Relaxed structures: Fe4C

In Fe4C, the spins of the Fe atoms were started parallel, alternating in sign from one plane of Fe to the next, or absent. The atoms, the lattice and the sizes of the moments relaxed in each state.

Fe4C (Pm-3m), spins ferromagnetic, relaxed in PBE (VASP):
{"group": "Pm-3m", "cell": {"a": 3.765}, "sites": [["C", "1b", 0.5, 0.5, 0.5], ["Fe", "1a", 0, 0, 0], ["Fe", "3c", 0, 0.5, 0.5]]}

Fe4C (started in Pm-3m), spins alternating (111) planes, relaxed in PBE (VASP):
{"group": "R-3m", "cell": {"a": 5.26, "c": 6.674}, "sites": [["C", "3b", 0, 0, 0.5], ["Fe", "3a", 0, 0, 0], ["Fe", "9e", 0, 0.5, 0]]}

Fe4C (Pm-3m), no spin, relaxed in PBE (VASP):
{"group": "Pm-3m", "cell": {"a": 3.681}, "sites": [["C", "1b", 0.5, 0.5, 0.5], ["Fe", "1a", 0, 0, 0], ["Fe", "3c", 0, 0.5, 0.5]]}
